Relaxed structures from a DFT study of S on C's site in C (Fd-3m)

They can include metastable forms and reference structures, such as a clean host or a free molecule. Learned potentials proposed many of the starting structures, and made any amorphous part.

A periodic cell (C127S, charge +2), relaxed in r2SCAN:
128
Lattice="7.1195 -7.1195 0 7.1195 0 7.1195 0 -7.1195 7.1195" pbc="T T T"
C 4.883 -3.992 1.336
C 3.129 -2.237 1.341
C 6.59 -5.703 1.419
C 1.42 -0.53 1.421
C 3.998 -4.893 2.224
C 2.225 -3.122 2.226
C 7.556 -8.484 2.253
C 5.754 -6.684 2.254
C 6.676 -7.566 3.129
C 4.883 -5.779 3.127
C 8.455 -5.784 3.127
C 3.117 -4.004 3.114
C 6.672 -3.992 3.126
C 1.341 -2.238 3.128
C 4.897 -2.225 3.115
C 3.129 -0.45 3.128
C 7.561 -10.235 4.004
C 5.778 -8.456 4.008
C 9.345 -8.456 4.011
C 4.005 -6.677 4.002
C 7.564 -6.674 4.014
C 2.224 -4.892 3.996
C 5.783 -4.892 4.011
C 4.005 -3.115 4.004
C 6.677 -9.34 4.893
C 4.896 -7.563 4.897
C 8.456 -7.566 4.898
C 3.129 -5.779 4.878
C 6.674 -5.783 4.898
C 10.232 -5.786 4.894
C 1.341 -3.992 4.882
C 4.895 -4.004 4.896
C 8.453 -4.005 4.897
C 3.118 -2.224 4.894
C 6.673 -2.236 4.879
C 4.882 -0.448 4.881
C 7.555 -11.985 5.755
C 5.779 -10.226 5.777
C 9.345 -10.226 5.782
C 4.008 -8.458 5.782
C 7.563 -8.453 5.786
C 11.118 -8.455 5.784
C 2.253 -6.679 5.754
C 5.785 -6.675 5.786
C 9.34 -6.673 5.785
C 4.009 -4.894 5.783
C 7.563 -4.896 5.786
C 5.784 -3.119 5.782
C 1.42 -5.698 6.587
C 6.59 -0.526 6.592
C 6.672 -11.107 6.67
C 4.897 -9.343 6.676
C 8.455 -9.34 6.673
C 3.128 -7.565 6.673
C 6.676 -7.563 6.675
C 10.229 -7.565 6.672
C 4.9 -5.783 6.673
C 8.454 -5.784 6.675
C 12 -5.782 6.673
C 3.129 -3.99 6.668
C 6.674 -4.008 6.673
C 10.233 -4.006 6.675
C 4.883 -2.239 6.67
C 8.455 -2.237 6.673
S 7.567 -13.793 7.564
C 5.757 -11.986 7.556
C 9.373 -11.984 7.568
C 4.002 -10.233 7.563
C 7.562 -10.226 7.563
C 11.121 -10.233 7.567
C 2.253 -8.484 7.559
C 5.785 -8.452 7.563
C 9.341 -8.452 7.564
C 12.874 -8.483 7.571
C 4.012 -6.673 7.562
C 7.563 -6.674 7.563
C 11.113 -6.674 7.562
C 5.787 -4.896 7.565
C 9.341 -4.896 7.563
C 7.563 -3.123 7.564
C 8.457 -11.109 8.454
C 6.674 -9.34 8.453
C 10.232 -9.341 8.453
C 4.899 -7.564 8.453
C 8.454 -7.563 8.453
C 12 -7.565 8.454
C 3.129 -5.784 8.454
C 6.676 -5.786 8.454
C 10.231 -5.783 8.454
C 4.897 -4.006 8.451
C 8.455 -4.009 8.454
C 6.673 -2.24 8.455
C 11.127 -12.01 9.346
C 5.782 -10.229 9.344
C 9.346 -10.229 9.347
C 12.898 -10.239 9.347
C 4.012 -8.455 9.345
C 7.563 -8.452 9.34
C 11.118 -8.456 9.347
C 5.785 -6.675 9.342
C 9.342 -6.674 9.341
C 7.563 -4.896 9.342
C 9.372 -13.789 9.373
C 7.569 -11.985 9.37
C 10.234 -11.124 10.234
C 8.452 -9.342 10.231
C 12.012 -9.345 10.235
C 6.676 -7.564 10.23
C 10.232 -7.563 10.232
C 4.897 -5.785 10.23
C 8.456 -5.784 10.229
C 6.676 -4.005 10.231
C 11.123 -13.791 11.122
C 9.344 -12.011 11.129
C 12.898 -12.009 11.117
C 7.565 -10.235 11.123
C 11.121 -10.234 11.124
C 5.782 -8.454 11.117
C 9.345 -8.458 11.118
C 7.563 -6.673 11.116
C 12.012 -11.123 12.013
C 10.235 -9.344 12.013
C 8.456 -7.564 11.999
C 6.672 -5.781 11.998
C 12.874 -13.786 12.875
C 11.116 -12.012 12.899
C 9.346 -10.238 12.901
C 7.568 -8.481 12.875

A periodic cell (C127S), relaxed in r2SCAN:
128
Lattice="7.1195 -7.1195 0 7.1195 0 7.1195 0 -7.1195 7.1195" pbc="T T T"
C 4.882 -3.97 1.35
C 3.101 -2.221 1.336
C 1.336 -0.498 1.395
C 6.659 -5.572 1.545
C 7.547 -8.472 2.249
C 4.003 -4.884 2.234
C 2.215 -3.115 2.229
C 5.782 -6.62 2.276
C 6.674 -7.545 3.133
C 4.881 -5.767 3.148
C 8.454 -5.76 3.145
C 3.109 -4.002 3.117
C 1.324 -2.233 3.128
C 4.886 -2.217 3.113
C 3.103 -0.441 3.118
C 6.68 -3.953 3.165
C 7.555 -10.231 4.008
C 9.333 -8.453 4.01
C 5.781 -8.445 4.013
C 3.994 -6.666 4.016
C 7.564 -6.663 4.023
C 2.213 -4.889 4.003
C 5.778 -4.878 4.027
C 3.995 -3.111 4.006
C 6.672 -9.336 4.901
C 4.889 -7.557 4.903
C 8.456 -7.558 4.905
C 3.101 -5.782 4.896
C 6.672 -5.777 4.908
C 10.248 -5.783 4.905
C 1.324 -3.991 4.887
C 4.884 -4.006 4.901
C 8.46 -4.005 4.901
C 6.681 -2.268 4.851
C 3.108 -2.222 4.895
C 4.882 -0.456 4.867
C 7.546 -11.989 5.766
C 5.781 -10.224 5.792
C 9.333 -10.226 5.785
C 11.12 -8.459 5.779
C 3.994 -8.448 5.788
C 7.563 -8.447 5.792
C 2.206 -6.677 5.777
C 5.777 -6.67 5.793
C 9.353 -6.671 5.792
C 3.989 -4.894 5.79
C 7.566 -4.895 5.79
C 5.778 -3.131 5.773
C 6.659 -0.648 6.469
C 1.335 -5.725 6.619
C 6.673 -11.103 6.691
C 4.887 -9.335 6.679
C 8.456 -9.333 6.681
C 3.095 -7.559 6.68
C 6.672 -7.559 6.68
C 10.25 -7.559 6.678
C 4.883 -5.782 6.679
C 8.461 -5.784 6.679
C 12.063 -5.802 6.698
C 3.101 -4 6.678
C 6.672 -4.012 6.672
C 10.249 -4.01 6.679
C 4.882 -2.252 6.662
C 8.454 -2.25 6.656
C 12.903 -8.501 7.516
S 7.356 -13.791 7.568
C 5.784 -11.961 7.618
C 9.325 -12.001 7.572
C 3.994 -10.221 7.572
C 7.563 -10.216 7.575
C 11.115 -10.239 7.56
C 2.205 -8.461 7.561
C 5.776 -8.445 7.568
C 9.353 -8.445 7.566
C 3.987 -6.67 7.567
C 7.565 -6.671 7.567
C 11.152 -6.67 7.567
C 5.777 -4.896 7.566
C 9.352 -4.896 7.567
C 7.563 -3.127 7.559
C 12.064 -7.541 8.435
C 6.675 -2.238 8.443
C 8.455 -11.092 8.477
C 6.671 -9.329 8.46
C 10.248 -9.333 8.454
C 4.883 -7.559 8.455
C 8.461 -7.559 8.454
C 3.094 -5.784 8.455
C 6.672 -5.784 8.454
C 10.249 -5.781 8.455
C 4.887 -4.006 8.453
C 8.456 -4.009 8.454
C 11.114 -12.013 9.344
C 9.355 -10.215 9.349
C 12.901 -10.237 9.34
C 3.99 -8.449 9.344
C 7.565 -8.447 9.343
C 11.149 -8.441 9.336
C 5.776 -6.672 9.341
C 9.353 -6.67 9.34
C 7.562 -4.895 9.342
C 9.325 -13.786 9.358
C 7.57 -11.913 9.441
C 5.778 -10.211 9.359
C 10.239 -11.118 10.24
C 8.461 -9.335 10.233
C 12.024 -9.338 10.232
C 6.672 -7.564 10.225
C 10.248 -7.558 10.227
C 4.887 -5.784 10.231
C 8.455 -5.785 10.228
C 6.672 -4.005 10.232
C 11.115 -13.796 11.118
C 9.354 -12.009 11.141
C 12.9 -12.016 11.12
C 7.564 -10.23 11.127
C 11.131 -10.23 11.126
C 5.779 -8.464 11.107
C 9.357 -8.452 11.112
C 7.563 -6.679 11.111
C 12.022 -11.123 12.019
C 10.239 -9.345 12.014
C 8.455 -7.581 11.987
C 6.674 -5.795 11.999
C 7.571 -8.545 12.811
C 12.903 -13.84 12.856
C 11.149 -12.021 12.916
C 9.355 -10.246 12.906

A periodic cell (C127S, charge -2), relaxed in r2SCAN:
128
Lattice="7.1195 -7.1195 0 7.1195 0 7.1195 0 -7.1195 7.1195" pbc="T T T"
C 4.871 -3.965 1.35
C 3.108 -2.224 1.328
C 1.396 -0.501 1.38
C 6.618 -5.561 1.548
C 7.562 -8.45 2.224
C 3.997 -4.881 2.237
C 2.217 -3.113 2.228
C 5.778 -6.613 2.271
C 6.679 -7.537 3.111
C 8.453 -5.763 3.133
C 3.106 -4 3.117
C 1.328 -2.227 3.12
C 4.886 -2.218 3.111
C 3.104 -0.434 3.116
C 4.871 -5.763 3.151
C 6.677 -3.958 3.158
C 7.562 -10.23 4.008
C 9.333 -8.451 4.006
C 5.786 -8.441 4.006
C 3.997 -6.661 4.016
C 7.565 -6.661 4.011
C 2.215 -4.89 4.007
C 5.772 -4.878 4.026
C 3.995 -3.111 4.008
C 6.674 -9.337 4.899
C 4.891 -7.557 4.898
C 8.454 -7.558 4.899
C 3.104 -5.788 4.899
C 6.673 -5.777 4.902
C 10.245 -5.783 4.902
C 1.328 -3.997 4.893
C 4.886 -4.006 4.903
C 8.459 -4.003 4.899
C 6.678 -2.263 4.856
C 3.104 -2.222 4.896
C 4.87 -0.46 4.862
C 7.561 -12.011 5.791
C 5.787 -10.229 5.795
C 9.335 -10.229 5.786
C 11.115 -8.462 5.776
C 4.001 -8.449 5.788
C 7.565 -8.448 5.788
C 2.222 -6.666 5.787
C 5.782 -6.668 5.789
C 9.352 -6.672 5.788
C 3.992 -4.893 5.791
C 7.563 -4.893 5.787
C 5.772 -3.13 5.773
C 6.618 -0.662 6.466
C 1.394 -5.724 6.634
C 6.678 -11.12 6.7
C 4.892 -9.339 6.68
C 8.455 -9.337 6.681
C 3.108 -7.557 6.682
C 6.675 -7.558 6.679
C 10.246 -7.561 6.678
C 4.891 -5.78 6.678
C 8.46 -5.782 6.677
C 12.055 -5.807 6.701
C 3.108 -3.997 6.687
C 6.672 -4.008 6.672
C 10.246 -4.009 6.679
C 4.871 -2.257 6.663
C 8.453 -2.245 6.66
C 12.899 -8.499 7.512
S 7.24 -13.79 7.566
C 5.778 -11.963 7.621
C 9.344 -12.005 7.563
C 3.997 -10.224 7.575
C 7.564 -10.222 7.577
C 11.117 -10.236 7.558
C 2.225 -8.456 7.569
C 5.781 -8.447 7.569
C 9.352 -8.449 7.566
C 3.992 -6.67 7.567
C 7.565 -6.671 7.566
C 11.137 -6.671 7.566
C 5.782 -4.893 7.565
C 9.351 -4.894 7.568
C 7.564 -3.12 7.557
C 12.055 -7.536 8.432
C 6.679 -2.221 8.434
C 8.454 -11.097 8.475
C 6.672 -9.333 8.46
C 10.246 -9.334 8.454
C 4.891 -7.56 8.456
C 8.46 -7.56 8.456
C 3.107 -5.784 8.453
C 6.674 -5.784 8.454
C 10.246 -5.782 8.455
C 4.892 -4.002 8.453
C 8.455 -4.005 8.453
C 9.342 -13.797 9.346
C 11.122 -12.012 9.345
C 9.35 -10.218 9.348
C 12.908 -10.232 9.339
C 3.993 -8.449 9.343
C 7.563 -8.448 9.346
C 11.141 -8.439 9.336
C 5.782 -6.674 9.345
C 9.351 -6.67 9.345
C 7.564 -4.894 9.345
C 7.559 -11.922 9.43
C 5.772 -10.212 9.358
C 10.24 -11.119 10.237
C 8.458 -9.336 10.236
C 12.026 -9.335 10.23
C 6.672 -7.566 10.232
C 10.247 -7.558 10.23
C 4.892 -5.785 10.236
C 8.454 -5.784 10.235
C 6.675 -4.005 10.235
C 11.116 -13.799 11.118
C 9.349 -12.01 11.136
C 12.907 -12.019 11.128
C 7.556 -10.23 11.127
C 11.134 -10.231 11.126
C 5.771 -8.466 11.108
C 9.35 -8.449 11.117
C 7.564 -6.68 11.121
C 12.025 -11.127 12.023
C 10.24 -9.343 12.015
C 8.451 -7.577 11.999
C 6.68 -5.804 12.022
C 7.559 -8.538 12.823
C 12.897 -13.848 12.861
C 11.14 -12.023 12.916
C 9.351 -10.242 12.907

A periodic cell (C127S, charge -1, atomic moments summing to 0.5 μB), relaxed in r2SCAN:
128
Lattice="7.1195 -7.1195 0 7.1195 0 7.1195 0 -7.1195 7.1195" pbc="T T T"
C 3.106 -2.223 1.331
C 4.875 -3.966 1.351
C 1.373 -0.492 1.383
C 6.629 -5.566 1.548
C 7.558 -8.456 2.231
C 3.998 -4.88 2.238
C 2.214 -3.112 2.228
C 5.777 -6.615 2.276
C 6.677 -7.541 3.122
C 8.455 -5.763 3.138
C 3.106 -3.999 3.119
C 1.323 -2.227 3.123
C 4.885 -2.216 3.112
C 3.105 -0.436 3.118
C 4.875 -5.766 3.15
C 6.68 -3.958 3.16
C 7.559 -10.231 4.007
C 9.333 -8.452 4.007
C 5.785 -8.444 4.008
C 3.996 -6.663 4.016
C 7.564 -6.662 4.016
C 2.214 -4.89 4.007
C 5.774 -4.877 4.026
C 3.996 -3.111 4.007
C 6.675 -9.337 4.9
C 4.891 -7.557 4.899
C 8.456 -7.557 4.901
C 3.104 -5.787 4.896
C 6.673 -5.776 4.904
C 10.247 -5.783 4.903
C 1.323 -3.995 4.892
C 4.885 -4.006 4.903
C 8.46 -4.004 4.899
C 6.68 -2.265 4.854
C 3.106 -2.223 4.895
C 4.875 -0.456 4.863
C 7.557 -12.005 5.783
C 5.786 -10.228 5.794
C 9.334 -10.23 5.786
C 11.118 -8.462 5.776
C 4 -8.45 5.788
C 7.564 -8.447 5.791
C 2.216 -6.671 5.783
C 5.78 -6.668 5.79
C 9.352 -6.672 5.791
C 3.991 -4.895 5.791
C 7.565 -4.893 5.789
C 5.774 -3.13 5.773
C 6.629 -0.655 6.466
C 1.372 -5.73 6.631
C 6.677 -11.113 6.697
C 4.891 -9.338 6.68
C 8.456 -9.336 6.68
C 3.103 -7.56 6.678
C 6.673 -7.558 6.679
C 10.248 -7.561 6.676
C 4.887 -5.782 6.679
C 8.46 -5.782 6.678
C 12.058 -5.804 6.7
C 3.106 -4 6.683
C 6.672 -4.008 6.672
C 10.247 -4.008 6.679
C 4.875 -2.256 6.663
C 8.456 -2.244 6.658
C 12.897 -8.502 7.512
S 7.273 -13.79 7.567
C 5.777 -11.959 7.622
C 9.336 -12.004 7.567
C 3.996 -10.222 7.574
C 7.564 -10.22 7.576
C 11.116 -10.239 7.559
C 2.217 -8.457 7.567
C 5.78 -8.447 7.569
C 9.352 -8.447 7.566
C 3.99 -6.671 7.567
C 7.566 -6.671 7.567
C 11.144 -6.671 7.567
C 5.78 -4.894 7.564
C 9.352 -4.895 7.568
C 7.565 -3.121 7.557
C 12.058 -7.537 8.433
C 6.677 -2.228 8.437
C 8.455 -11.097 8.475
C 6.672 -9.333 8.462
C 10.247 -9.334 8.454
C 4.888 -7.56 8.455
C 8.46 -7.559 8.456
C 3.103 -5.782 8.454
C 6.673 -5.783 8.454
C 10.248 -5.78 8.457
C 4.891 -4.004 8.454
C 8.456 -4.006 8.453
C 11.119 -12.012 9.345
C 9.353 -10.218 9.347
C 12.905 -10.233 9.339
C 3.991 -8.447 9.343
C 7.565 -8.448 9.345
C 11.145 -8.439 9.335
C 5.78 -6.673 9.344
C 9.352 -6.669 9.343
C 7.564 -4.895 9.343
C 9.336 -13.79 9.351
C 7.564 -11.922 9.433
C 5.774 -10.212 9.36
C 10.24 -11.117 10.239
C 8.459 -9.338 10.234
C 12.024 -9.335 10.231
C 6.672 -7.566 10.23
C 10.247 -7.558 10.23
C 4.891 -5.784 10.234
C 8.455 -5.785 10.233
C 6.675 -4.005 10.233
C 11.115 -13.797 11.118
C 9.352 -12.01 11.138
C 12.905 -12.017 11.125
C 7.559 -10.231 11.127
C 11.134 -10.23 11.127
C 5.774 -8.465 11.108
C 9.353 -8.451 11.114
C 7.564 -6.681 11.118
C 12.024 -11.126 12.022
C 10.24 -9.344 12.014
C 8.455 -7.58 11.995
C 6.677 -5.801 12.011
C 7.563 -8.538 12.82
C 12.897 -13.846 12.857
C 11.145 -12.022 12.917
C 9.353 -10.244 12.906

A periodic cell (C279S, charge +2), relaxed in r2SCAN:
280
Lattice="0 -7.1195 10.6792 -7.1195 -10.6792 0 10.6792 0 -7.1195" pbc="T T T"
S 4.005 -10.233 -6.675
C 9.312 -1.368 -6.668
C 4.897 -7.546 -5.783
C 6.676 -5.78 -5.785
C 8.452 -4.008 -5.785
C 8.437 -0.447 -5.784
C 3.024 -9.255 -5.694
C 2.192 -10.242 -4.861
C 4.012 -8.421 -4.863
C 5.79 -6.666 -4.889
C 7.565 -4.894 -4.892
C 5.783 -3.116 -4.894
C 9.34 -3.122 -4.889
C 7.558 -1.34 -4.89
C 3.113 -11.125 -3.987
C 1.315 -9.338 -3.986
C 4.895 -9.341 -3.988
C 6.676 -7.562 -4.002
C 3.108 -7.545 -3.986
C 4.894 -5.78 -4.002
C 6.673 -4.004 -4.004
C 4.894 -2.225 -4.006
C 8.451 -2.227 -4.002
C 6.67 -0.445 -4.003
C 2.22 -12.018 -3.107
C 0.436 -10.236 -3.105
C 4.005 -10.233 -3.103
C 2.22 -8.449 -3.105
C 5.789 -8.449 -3.107
C 0.445 -6.673 -3.114
C 4.005 -6.665 -3.106
C 7.566 -6.673 -3.113
C 2.226 -4.894 -3.114
C 5.785 -4.893 -3.114
C 4.007 -3.116 -3.116
C 7.563 -3.117 -3.113
C 5.785 -1.337 -3.115
C 3.115 -12.906 -2.221
C -2.221 -11.124 -2.227
C 1.332 -11.123 -2.22
C 4.896 -11.125 -2.22
C -0.448 -9.342 -2.22
C 3.111 -9.341 -2.218
C 1.331 -7.56 -2.219
C 4.892 -7.561 -2.222
C -0.445 -5.784 -2.225
C 3.114 -5.78 -2.22
C 6.673 -5.784 -2.225
C 1.335 -4.007 -2.226
C 4.895 -4.004 -2.224
C 8.454 -4.005 -2.225
C 3.118 -2.227 -2.227
C 6.674 -2.225 -2.225
C 2.223 -13.794 -1.335
C 0.444 -12.015 -1.333
C 4.004 -12.012 -1.334
C -1.334 -10.234 -1.333
C 2.223 -10.233 -1.331
C 5.785 -10.233 -1.333
C -3.105 -8.45 -1.338
C 0.444 -8.453 -1.332
C 4.004 -8.453 -1.332
C 7.564 -8.453 -1.336
C -1.332 -6.672 -1.335
C 2.225 -6.673 -1.332
C 5.783 -6.673 -1.335
C 0.446 -4.896 -1.335
C 4.006 -4.895 -1.334
C 7.564 -4.894 -1.337
C 2.231 -3.122 -1.338
C 5.787 -3.116 -1.336
C 4.013 -1.34 -1.339
C -3.987 -7.545 -0.451
C 8.451 -5.785 -0.45
C 3.115 -14.681 -0.45
C 1.334 -12.903 -0.445
C 4.895 -12.899 -0.449
C -3.987 -11.126 -0.446
C -0.444 -11.123 -0.444
C 3.113 -11.123 -0.444
C -2.219 -9.341 -0.446
C 1.333 -9.342 -0.443
C 4.892 -9.344 -0.445
C -0.445 -7.562 -0.443
C 3.113 -7.563 -0.443
C 6.669 -7.565 -0.449
C -2.221 -5.78 -0.446
C 1.335 -5.785 -0.444
C 4.894 -5.785 -0.444
C -0.447 -4.009 -0.447
C 3.118 -4.008 -0.443
C 6.674 -4.005 -0.445
C 1.337 -2.241 -0.447
C 4.899 -2.228 -0.444
C 0.444 -13.793 0.443
C 4.004 -13.785 0.436
C -1.332 -12.015 0.445
C 2.223 -12.011 0.444
C 5.784 -12.011 0.443
C -3.103 -10.234 0.445
C 0.445 -10.233 0.446
C 4.003 -10.233 0.445
C -1.331 -8.452 0.447
C 2.224 -8.454 0.446
C 5.782 -8.454 0.443
C -3.105 -6.665 0.446
C 0.446 -6.674 0.446
C 4.004 -6.675 0.445
C 7.555 -6.674 0.435
C -1.333 -4.896 0.446
C 2.227 -4.897 0.446
C 5.785 -4.896 0.444
C 9.34 -4.89 0.436
C 0.447 -3.126 0.445
C 4.014 -3.123 0.445
C 2.258 -1.367 0.438
C -4.862 -8.422 0.453
C 1.332 -14.682 1.332
C -3.986 -12.922 1.341
C -0.445 -12.904 1.335
C 3.114 -12.898 1.331
C -2.219 -11.125 1.337
C 1.334 -11.122 1.335
C 4.892 -11.123 1.333
C -3.987 -9.342 1.337
C -0.443 -9.343 1.336
C 3.113 -9.343 1.335
C 6.668 -9.347 1.331
C -2.22 -7.561 1.335
C 1.335 -7.564 1.336
C 4.892 -7.565 1.334
C 8.435 -7.569 1.315
C -0.444 -5.785 1.336
C 3.115 -5.786 1.336
C 6.67 -5.786 1.331
C 10.232 -5.783 1.317
C 1.337 -4.011 1.338
C 4.898 -4.009 1.335
C -0.447 -2.242 1.336
C -5.696 -11.212 1.424
C 3.998 -15.542 2.193
C -1.334 -13.795 2.224
C 2.22 -13.785 2.219
C -3.104 -12.017 2.229
C 0.445 -12.012 2.223
C 4.004 -12.011 2.223
C -1.331 -10.233 2.226
C 2.225 -10.233 2.224
C 5.782 -10.236 2.224
C 0.447 -8.454 2.226
C 4.004 -8.455 2.224
C 7.555 -8.459 2.22
C -3.106 -8.449 2.23
C -1.332 -6.674 2.227
C 2.226 -6.676 2.225
C 5.782 -6.675 2.223
C 9.312 -6.668 2.192
C 0.446 -4.898 2.227
C 4.006 -4.897 2.224
C 7.557 -4.891 2.219
C 2.229 -3.125 2.229
C -6.681 -12.047 2.257
C -4.862 -10.226 2.257
C 1.318 -16.462 3.113
C -0.448 -14.682 3.115
C 3.112 -14.666 3.112
C -5.779 -12.923 3.134
C -2.22 -12.907 3.118
C 1.332 -12.899 3.115
C 4.894 -12.898 3.112
C -3.987 -11.129 3.133
C -0.444 -11.123 3.115
C 3.113 -11.122 3.113
C 6.67 -11.127 3.113
C 8.435 -9.363 3.109
C -2.22 -9.344 3.118
C 1.335 -9.344 3.114
C 4.892 -9.345 3.113
C -0.443 -7.564 3.116
C 3.114 -7.565 3.114
C 6.668 -7.568 3.111
C -2.224 -5.784 3.115
C 1.336 -5.787 3.116
C 4.893 -5.786 3.114
C -0.444 -4.009 3.118
C 3.118 -4.01 3.118
C -1.337 -15.574 4.003
C 2.194 -15.542 3.997
C -3.113 -13.795 4.006
C 0.436 -13.785 4.003
C 4.004 -13.783 4.005
C -4.89 -12.017 4.015
C -1.334 -12.012 4.005
C 2.224 -12.01 4.003
C 5.783 -12.013 4.005
C -3.106 -10.232 4.013
C 0.446 -10.233 4.004
C 4.004 -10.234 4.004
C 7.555 -10.243 4.006
C -1.332 -8.453 4.006
C 2.226 -8.455 4.003
C 5.781 -8.457 4.004
C 0.446 -6.676 4.005
C 4.005 -6.676 4.004
C 7.553 -6.675 4.003
C -1.335 -4.896 4.006
C 2.226 -4.898 4.006
C 0.445 -3.124 4.014
C -0.45 -16.461 4.896
C -2.224 -14.684 4.894
C 1.316 -14.665 4.899
C -4.001 -12.906 4.899
C -0.449 -12.9 4.895
C 3.111 -12.898 4.896
C -2.222 -11.124 4.898
C 1.334 -11.123 4.894
C 4.893 -11.123 4.894
C -4.003 -9.344 4.898
C -0.444 -9.345 4.894
C 3.114 -9.345 4.893
C 6.669 -9.346 4.894
C -2.225 -7.565 4.894
C 1.336 -7.566 4.893
C 4.893 -7.565 4.893
C -0.445 -5.785 4.894
C 3.116 -5.786 4.893
C 1.336 -4.009 4.898
C -3.112 -15.574 5.782
C 0.436 -15.569 5.788
C -4.894 -13.794 5.785
C -1.336 -13.792 5.784
C 2.221 -13.785 5.788
C -3.113 -12.013 5.787
C 0.444 -12.014 5.783
C 4.005 -12.011 5.785
C -1.333 -10.235 5.784
C 2.226 -10.235 5.782
C 0.446 -8.456 5.781
C 4.006 -8.456 5.782
C -1.335 -6.675 5.782
C 2.227 -6.676 5.781
C 5.784 -6.675 5.783
C 0.446 -4.896 5.784
C -2.221 -16.462 6.67
C -4.001 -14.682 6.67
C -0.45 -14.68 6.677
C -2.225 -12.904 6.675
C 1.332 -12.899 6.676
C -4.005 -11.123 6.674
C -0.446 -11.127 6.671
C 3.114 -11.123 6.674
C -2.227 -9.347 6.67
C 1.335 -9.347 6.67
C -0.447 -7.567 6.668
C 3.118 -7.565 6.669
C 1.337 -5.784 6.669
C -3.105 -17.355 7.555
C -4.891 -15.57 7.554
C -1.335 -15.573 7.565
C -3.113 -13.793 7.564
C -1.334 -12.016 7.563
C -3.115 -10.234 7.563
C 0.447 -10.243 7.555
C -1.338 -8.458 7.555
C 2.231 -8.46 7.556
C 0.446 -6.676 7.553
C -3.986 -16.458 8.435
C -5.78 -14.665 8.435
C -0.45 -9.363 8.435
C 1.337 -7.567 8.437
C -2.221 -14.68 8.453
C -4.003 -12.899 8.45
C -2.227 -11.128 8.451
C -4.861 -17.362 9.311
C -4.891 -13.784 9.34
C -3.115 -12.014 9.344
C -1.338 -10.243 9.34
C 0.453 -8.487 9.312
C -5.695 -16.375 10.145
C -0.534 -7.654 10.145
